Relaxed structures: Sr2RhCoSi2

One point defect at a time was put into Sr2RhCoSi2: Co-on-Si antisite; Co vacancy; Sr vacancy. The perfect cell has 24 atoms. Its lattice was held, and the atoms relaxed.

Sr2RhCoSi2 (P-4m2), relaxed in r2SCAN+rVV10:
{"group": "P-4m2", "cell": {"a": 3.973, "c": 8.956}, "sites": [["Co", "1a", 0, 0, 0], ["Rh", "1b", 0.5, 0.5, 0], ["Si", "2g", 0, 0.5, 0.8678], ["Sr", "2g", 0, 0.5, 0.3038]]}

A neutral Co-on-Si antisite in Sr2RhCoSi2 (P-4m2), 24-atom cell, spin-polarized, relaxed in r2SCAN:
24
Lattice="0 7.9663 0 -7.9663 0 0 3.9832 3.9832 9.0763" pbc="T T T"
Co -3.983 0.024 0.016
Co 0 0.006 0.01
Rh -5.983 1.992 0.006
Rh -1.983 1.992 0.006
Co -3.983 3.959 0.016
Co 0 3.977 0.01
Rh -5.992 5.975 0.008
Rh -1.975 5.975 0.008
Si -5.977 3.986 1.173
Si -1.99 3.986 1.173
Si -5.977 7.963 1.173
Si -1.99 7.963 1.173
Sr -3.983 1.992 2.717
Sr -3.983 5.975 2.684
Sr 0 5.975 2.717
Sr 0 1.992 2.751
Sr -1.981 3.972 6.364
Sr 1.981 3.972 6.364
Sr -1.981 7.977 6.364
Sr 1.981 7.977 6.364
Co 0 9.958 7.796
Si -3.983 5.975 7.9
Si 0 5.975 7.906
Si -3.983 9.958 7.911

A neutral Co-on-Si antisite in Sr2RhCoSi2 (P-4m2), 24-atom cell, spin-polarized, relaxed in PBEsol:
24
Lattice="0 7.9248 0 -7.9248 0 0 3.9624 3.9624 8.7112" pbc="T T T"
Rh -5.952 1.981 0.011
Rh -1.973 1.981 0.011
Co 0 3.96 0.015
Co 0 7.927 0.015
Si -5.944 3.967 1.194
Si -1.981 3.967 1.194
Si -5.944 7.92 1.194
Si -1.981 7.92 1.194
Sr -3.962 1.981 2.65
Sr -3.962 5.944 2.637
Sr 0 5.944 2.647
Sr 0 1.981 2.687
Sr -1.966 3.945 6.07
Sr 1.966 3.945 6.07
Sr -1.966 7.942 6.07
Sr 1.966 7.942 6.07
Co 0 9.906 7.371
Si -3.962 5.944 7.518
Si 0 5.944 7.54
Si -3.962 9.906 7.551
Co 0 7.934 8.705
Rh -1.965 9.906 8.709
Rh 1.965 9.906 8.709
Co 0 11.878 8.705

A neutral Co-on-Si antisite in Sr2RhCoSi2 (P-4m2), 24-atom cell, spin-polarized, relaxed in r2SCAN+rVV10:
24
Lattice="0 7.9459 0 -7.9459 0 0 3.973 3.973 8.9563" pbc="T T T"
Co -3.973 0.02 0.014
Co 0 0.005 0.01
Rh -5.968 1.986 0.007
Rh -1.978 1.986 0.007
Co -3.973 3.953 0.014
Co 0 3.968 0.01
Rh -5.972 5.959 0.007
Rh -1.974 5.959 0.007
Si -5.961 3.977 1.177
Si -1.985 3.977 1.177
Si -5.961 7.942 1.177
Si -1.985 7.942 1.177
Sr -3.973 1.986 2.707
Sr 0 1.986 2.739
Sr -3.973 5.959 2.679
Sr 0 5.959 2.707
Sr -1.976 3.962 6.255
Sr 1.976 3.962 6.255
Sr -1.976 7.957 6.255
Sr 1.976 7.957 6.255
Co 0 9.932 7.666
Si -3.973 5.959 7.777
Si 0 5.959 7.783
Si -3.973 9.932 7.789

A neutral Co vacancy in Sr2RhCoSi2 (P-4m2), 24-atom cell, relaxed in r2SCAN:
{"group": "I-4m2", "cell": {"a": 7.966, "c": 18.153}, "sites": [["Co", "2b", 0, 0, 0.5], ["Co", "4f", 0, 0.5, 0.0035], ["Rh", "8g", 0.2448, 0.2448, 0.5], ["Si", "8i", 0, 0.2454, 0.4314], ["Si", "8i", 0, 0.2505, 0.9425], ["Sr", "8i", 0, 0.247, 0.1484], ["Sr", "8i", 0, 0.254, 0.6504]]}

A neutral Co vacancy in Sr2RhCoSi2 (P-4m2), 24-atom cell, relaxed in PBEsol:
{"group": "I-4m2", "cell": {"a": 7.925, "c": 17.422}, "sites": [["Co", "2b", 0, 0, 0.5], ["Co", "4f", 0, 0.5, 0.0037], ["Rh", "8g", 0.2437, 0.2437, 0.5], ["Si", "8i", 0, 0.2455, 0.4271], ["Si", "8i", 0, 0.2468, 0.9406], ["Sr", "8i", 0, 0.2469, 0.1518], ["Sr", "8i", 0, 0.2555, 0.6527]]}

A neutral Co vacancy in Sr2RhCoSi2 (P-4m2), 24-atom cell, relaxed in r2SCAN+rVV10:
{"group": "I-4m2", "cell": {"a": 7.946, "c": 17.913}, "sites": [["Co", "2b", 0, 0, 0.5], ["Co", "4f", 0, 0.5, 0.0037], ["Rh", "8g", 0.2446, 0.2446, 0.5], ["Si", "8i", 0, 0.2456, 0.4302], ["Si", "8i", 0, 0.2501, 0.9417], ["Sr", "8i", 0, 0.2469, 0.15], ["Sr", "8i", 0, 0.2543, 0.6517]]}

A neutral Sr vacancy in Sr2RhCoSi2 (P-4m2), 24-atom cell, relaxed in r2SCAN:
23
Lattice="0 7.9663 0 -7.9663 0 0 3.9832 3.9832 9.0763" pbc="T T T"
Rh -5.979 1.992 0.01
Rh -1.987 1.992 0.01
Si -5.986 3.982 1.174
Si -1.98 3.982 1.174
Si -5.986 7.967 1.174
Si -1.98 7.967 1.174
Sr -3.983 1.992 2.714
Sr -3.983 5.975 2.694
Sr 0 5.975 2.725
Sr -1.997 3.994 6.361
Sr 1.997 3.994 6.361
Sr -1.997 7.955 6.361
Sr 1.997 7.955 6.361
Si -3.983 5.975 7.924
Si 0 5.975 7.912
Si -3.983 9.958 7.886
Si 0 9.958 7.861
Co -3.983 3.98 9.06
Co 0 3.982 9.075
Co -3.983 7.969 9.06
Co 0 7.967 9.075
Rh -1.99 9.958 9.065
Rh 1.99 9.958 9.065

A neutral Sr vacancy in Sr2RhCoSi2 (P-4m2), 24-atom cell, relaxed in PBEsol:
23
Lattice="0 7.9248 0 -7.9248 0 0 3.9624 3.9624 8.7112" pbc="T T T"
Rh -5.954 1.981 0.008
Rh -1.97 1.981 0.008
Co -3.962 3.962 0.011
Rh -5.946 5.944 0.001
Rh -1.978 5.944 0.001
Co -3.962 7.925 0.011
Si -5.964 3.955 1.196
Si -1.961 3.955 1.196
Si -5.964 7.932 1.196
Si -1.961 7.932 1.196
Sr -3.962 5.944 2.644
Sr -3.962 1.981 2.653
Sr 0 5.944 2.667
Sr -1.975 3.963 6.044
Sr 1.975 3.963 6.044
Sr -1.975 7.924 6.044
Sr 1.975 7.924 6.044
Si -3.962 5.944 7.524
Si 0 5.944 7.541
Si -3.962 9.906 7.508
Si 0 9.906 7.513
Co -3.962 3.963 8.693
Co -3.962 7.924 8.693

A neutral Sr vacancy in Sr2RhCoSi2 (P-4m2), 24-atom cell, relaxed in r2SCAN+rVV10:
23
Lattice="0 7.9459 0 -7.9459 0 0 3.973 3.973 8.9563" pbc="T T T"
Rh -5.966 1.986 0.009
Rh -1.98 1.986 0.009
Co -3.973 3.973 0.004
Co -3.973 7.946 0.004
Si -5.975 3.969 1.181
Si -1.971 3.969 1.181
Si -5.975 7.95 1.181
Si -1.971 7.95 1.181
Sr -3.973 1.986 2.704
Sr -3.973 5.959 2.684
Sr 0 5.959 2.716
Sr -1.987 3.98 6.247
Sr 1.987 3.98 6.247
Sr -1.987 7.939 6.247
Sr 1.987 7.939 6.247
Si 0 9.932 7.749
Si -3.973 5.959 7.794
Si 0 5.959 7.791
Si -3.973 9.932 7.764
Co -3.973 3.972 8.939
Co -3.973 7.947 8.939
Rh -1.986 9.932 8.95
Rh 1.986 9.932 8.95
